Relaxed structures: PtN2

In PtN2, one Pt atom in 8 was replaced by V, Cr or W. All runs used one cell of 24 atoms, in which the atoms and the lattice relaxed.

PtN2 (Pa-3), relaxed in r2SCAN-L (VASP):
{"group": "Pa-3", "cell": {"a": 4.853}, "sites": [["N", "8c", 0.0848, 0.5848, 0.9152], ["Pt", "4a", 0, 0, 0]]}

V substituting for Pt in PtN2 (Pa-3), 1 in 8, spin-polarized, relaxed in r2SCAN (VASP):
{"group": "R-3", "cell": {"a": 6.834, "c": 16.754}, "sites": [["N", "6c", 0, 0, 0.208], ["N", "6c", 0, 0, 0.2922], ["N", "18f", 0.0552, 0.7796, 0.0689], ["N", "18f", 0.0554, 0.7786, 0.5693], ["Pt", "3b", 0, 0, 0.5], ["Pt", "9d", 0, 0.5, 0.5], ["Pt", "9e", 0, 0.5, 0], ["V", "3a", 0, 0, 0]]}

V substituting for Pt in PtN2 (Pa-3), 1 in 8, spin-polarized, relaxed in PBEsol (GPAW):
{"group": "R-3", "cell": {"a": 6.791, "c": 16.627}, "sites": [["N", "6c", 0, 0, 0.2078], ["N", "6c", 0, 0, 0.2923], ["N", "18f", 0.0545, 0.7794, 0.0685], ["N", "18f", 0.0551, 0.7782, 0.5693], ["Pt", "3b", 0, 0, 0.5], ["Pt", "9d", 0, 0.5, 0.5], ["Pt", "9e", 0, 0.5, 0], ["V", "3a", 0, 0, 0]]}

V substituting for Pt in PtN2 (Pa-3), 1 in 8, spin-polarized, relaxed in r2SCAN-L (VASP):
{"group": "R-3", "cell": {"a": 6.867, "c": 16.822}, "sites": [["N", "6c", 0, 0, 0.208], ["N", "6c", 0, 0, 0.2922], ["N", "18f", 0.0551, 0.7809, 0.0684], ["N", "18f", 0.0554, 0.7783, 0.5694], ["Pt", "3b", 0, 0, 0.5], ["Pt", "9d", 0, 0.5, 0.5], ["Pt", "9e", 0, 0.5, 0], ["V", "3a", 0, 0, 0]]}

Cr substituting for Pt in PtN2 (Pa-3), 1 in 8, spin-polarized, relaxed in r2SCAN (VASP):
{"group": "R-3", "cell": {"a": 6.831, "c": 16.734}, "sites": [["Cr", "3a", 0, 0, 0], ["N", "6c", 0, 0, 0.2079], ["N", "6c", 0, 0, 0.2922], ["N", "18f", 0.0549, 0.6095, 0.2363], ["N", "18f", 0.0552, 0.7792, 0.0689], ["Pt", "3b", 0, 0, 0.5], ["Pt", "9d", 0, 0.5, 0.5], ["Pt", "9e", 0, 0.5, 0]]}

Cr substituting for Pt in PtN2 (Pa-3), 1 in 8, spin-polarized, relaxed in PBEsol (GPAW):
{"group": "R-3", "cell": {"a": 6.781, "c": 16.62}, "sites": [["Cr", "3a", 0, 0, 0], ["N", "6c", 0, 0, 0.2078], ["N", "6c", 0, 0, 0.2923], ["N", "18f", 0.0545, 0.7796, 0.0686], ["N", "18f", 0.055, 0.6101, 0.2363], ["Pt", "3b", 0, 0, 0.5], ["Pt", "9d", 0, 0.5, 0.5], ["Pt", "9e", 0, 0.5, 0]]}

Cr substituting for Pt in PtN2 (Pa-3), 1 in 8, spin-polarized, relaxed in r2SCAN-L (VASP):
{"group": "R-3", "cell": {"a": 6.861, "c": 16.82}, "sites": [["Cr", "3a", 0, 0, 0], ["N", "6c", 0, 0, 0.208], ["N", "6c", 0, 0, 0.2922], ["N", "18f", 0.0547, 0.6093, 0.2364], ["N", "18f", 0.0551, 0.7804, 0.0686], ["Pt", "3b", 0, 0, 0.5], ["Pt", "9d", 0, 0.5, 0.5], ["Pt", "9e", 0, 0.5, 0]]}

W substituting for Pt in PtN2 (Pa-3), 1 in 8, spin-polarized, relaxed in r2SCAN (VASP):
{"group": "R-3", "cell": {"a": 6.857, "c": 16.858}, "sites": [["N", "6c", 0, 0, 0.208], ["N", "6c", 0, 0, 0.2922], ["N", "18f", 0.0516, 0.7782, 0.5686], ["N", "18f", 0.0556, 0.611, 0.7364], ["Pt", "3b", 0, 0, 0.5], ["Pt", "9d", 0, 0.5, 0.5], ["Pt", "9e", 0, 0.5, 0], ["W", "3a", 0, 0, 0]]}

W substituting for Pt in PtN2 (Pa-3), 1 in 8, spin-polarized, relaxed in PBEsol (GPAW):
{"group": "R-3", "cell": {"a": 6.817, "c": 16.736}, "sites": [["N", "6c", 0, 0, 0.2079], ["N", "6c", 0, 0, 0.2923], ["N", "18f", 0.0519, 0.7784, 0.5685], ["N", "18f", 0.0555, 0.611, 0.7361], ["Pt", "3b", 0, 0, 0.5], ["Pt", "9d", 0, 0.5, 0.5], ["Pt", "9e", 0, 0.5, 0], ["W", "3a", 0, 0, 0]]}

W substituting for Pt in PtN2 (Pa-3), 1 in 8, spin-polarized, relaxed in r2SCAN-L (VASP):
{"group": "R-3", "cell": {"a": 6.892, "c": 16.942}, "sites": [["N", "6c", 0, 0, 0.208], ["N", "6c", 0, 0, 0.2922], ["N", "18f", 0.0517, 0.7783, 0.5686], ["N", "18f", 0.0559, 0.7787, 0.0696], ["Pt", "3b", 0, 0, 0.5], ["Pt", "9d", 0, 0.5, 0.5], ["Pt", "9e", 0, 0.5, 0], ["W", "3a", 0, 0, 0]]}
